Relaxed structures: Sc4InAl

In Sc4InAl, every Sc atom was replaced by Ti, Zr or Hf. Each began in the structure of Sc4InAl, and the atoms and the lattice relaxed within its symmetry.

Sc4InAl (P-6m2), relaxed in SOGGA11 (VASP):
{"group": "P-6m2", "cell": {"a": 5.065, "c": 6.398}, "sites": [["Al", "1a", 0, 0, 0], ["In", "1f", "2/3", "1/3", 0.5], ["Sc", "1b", 0, 0, 0.5], ["Sc", "1e", "2/3", "1/3", 0], ["Sc", "2h", "1/3", "2/3", 0.2424]]}

Sc4InAl (P-6m2), relaxed in LAK (VASP):
{"group": "P-6m2", "cell": {"a": 5.011, "c": 6.312}, "sites": [["Al", "1a", 0, 0, 0], ["In", "1f", "2/3", "1/3", 0.5], ["Sc", "1b", 0, 0, 0.5], ["Sc", "1e", "2/3", "1/3", 0], ["Sc", "2h", "1/3", "2/3", 0.243]]}

Ti4InAl (P-6m2), relaxed in PBEsol (our DFT code):
{"group": "P-6m2", "cell": {"a": 4.612, "c": 5.545}, "sites": [["Al", "1a", 0, 0, 0], ["In", "1f", "2/3", "1/3", 0.5], ["Ti", "1b", 0, 0, 0.5], ["Ti", "1e", "2/3", "1/3", 0], ["Ti", "2h", "1/3", "2/3", 0.2352]]}

Ti4InAl (P-6m2), relaxed in SOGGA11 (VASP):
{"group": "P-6m2", "cell": {"a": 4.722, "c": 5.726}, "sites": [["Al", "1a", 0, 0, 0], ["In", "1f", "2/3", "1/3", 0.5], ["Ti", "1b", 0, 0, 0.5], ["Ti", "1e", "2/3", "1/3", 0], ["Ti", "2h", "1/3", "2/3", 0.236]]}

Ti4InAl (P-6m2), relaxed in LAK (VASP):
{"group": "P-6m2", "cell": {"a": 4.694, "c": 5.692}, "sites": [["Al", "1a", 0, 0, 0], ["In", "1f", "2/3", "1/3", 0.5], ["Ti", "1b", 0, 0, 0.5], ["Ti", "1e", "2/3", "1/3", 0], ["Ti", "2h", "1/3", "2/3", 0.2377]]}

Zr4InAl (P-6m2), relaxed in r2SCAN (our DFT code):
{"group": "P-6m2", "cell": {"a": 4.983, "c": 5.998}, "sites": [["Al", "1a", 0, 0, 0], ["In", "1f", "2/3", "1/3", 0.5], ["Zr", "1b", 0, 0, 0.5], ["Zr", "1e", "2/3", "1/3", 0], ["Zr", "2h", "1/3", "2/3", 0.241]]}

Zr4InAl (P-6m2), relaxed in SOGGA11 (VASP):
{"group": "P-6m2", "cell": {"a": 5.036, "c": 6.04}, "sites": [["Al", "1a", 0, 0, 0], ["In", "1f", "2/3", "1/3", 0.5], ["Zr", "1b", 0, 0, 0.5], ["Zr", "1e", "2/3", "1/3", 0], ["Zr", "2h", "1/3", "2/3", 0.2369]]}

Zr4InAl (P-6m2), relaxed in LAK (VASP):
{"group": "P-6m2", "cell": {"a": 5.05, "c": 6.111}, "sites": [["Al", "1a", 0, 0, 0], ["In", "1f", "2/3", "1/3", 0.5], ["Zr", "1b", 0, 0, 0.5], ["Zr", "1e", "2/3", "1/3", 0], ["Zr", "2h", "1/3", "2/3", 0.2407]]}

Hf4InAl (P-6m2), relaxed in PBEsol (our DFT code):
{"group": "P-6m2", "cell": {"a": 4.875, "c": 5.885}, "sites": [["Al", "1a", 0, 0, 0], ["Hf", "1b", 0, 0, 0.5], ["Hf", "1e", "2/3", "1/3", 0], ["Hf", "2h", "1/3", "2/3", 0.244], ["In", "1f", "2/3", "1/3", 0.5]]}

Hf4InAl (P-6m2), relaxed in SOGGA11 (VASP):
{"group": "P-6m2", "cell": {"a": 4.987, "c": 6.067}, "sites": [["Al", "1a", 0, 0, 0], ["Hf", "1b", 0, 0, 0.5], ["Hf", "1e", "2/3", "1/3", 0], ["Hf", "2h", "1/3", "2/3", 0.2423], ["In", "1f", "2/3", "1/3", 0.5]]}

Hf4InAl (P-6m2), relaxed in LAK (VASP):
{"group": "P-6m2", "cell": {"a": 4.96, "c": 6.049}, "sites": [["Al", "1a", 0, 0, 0], ["Hf", "1b", 0, 0, 0.5], ["Hf", "1e", "2/3", "1/3", 0], ["Hf", "2h", "1/3", "2/3", 0.2426], ["In", "1f", "2/3", "1/3", 0.5]]}

Hf4InAl (P-6m2), held on the lattice of Sc4InAl, relaxed in r2SCAN (our DFT code):
{"group": "P-6m2", "cell": {"a": 4.961, "c": 6.241}, "sites": [["Al", "1a", 0, 0, 0], ["Hf", "1b", 0, 0, 0.5], ["Hf", "1e", "2/3", "1/3", 0], ["Hf", "2h", "1/3", "2/3", 0.241], ["In", "1f", "2/3", "1/3", 0.5]]}

Hf4InAl (P-6m2), held on the lattice of Sc4InAl, relaxed in PBEsol (our DFT code):
{"group": "P-6m2", "cell": {"a": 4.92, "c": 6.155}, "sites": [["Al", "1a", 0, 0, 0], ["Hf", "1b", 0, 0, 0.5], ["Hf", "1e", "2/3", "1/3", 0], ["Hf", "2h", "1/3", "2/3", 0.2423], ["In", "1f", "2/3", "1/3", 0.5]]}

Hf4InAl (P-6m2), held on the lattice of Sc4InAl, relaxed in SOGGA11 (VASP):
{"group": "P-6m2", "cell": {"a": 5.065, "c": 6.398}, "sites": [["Al", "1a", 0, 0, 0], ["Hf", "1b", 0, 0, 0.5], ["Hf", "1e", "2/3", "1/3", 0], ["Hf", "2h", "1/3", "2/3", 0.2386], ["In", "1f", "2/3", "1/3", 0.5]]}

Hf4InAl (P-6m2), held on the lattice of Sc4InAl, relaxed in LAK (VASP):
{"group": "P-6m2", "cell": {"a": 5.011, "c": 6.313}, "sites": [["Al", "1a", 0, 0, 0], ["Hf", "1b", 0, 0, 0.5], ["Hf", "1e", "2/3", "1/3", 0], ["Hf", "2h", "1/3", "2/3", 0.2407], ["In", "1f", "2/3", "1/3", 0.5]]}
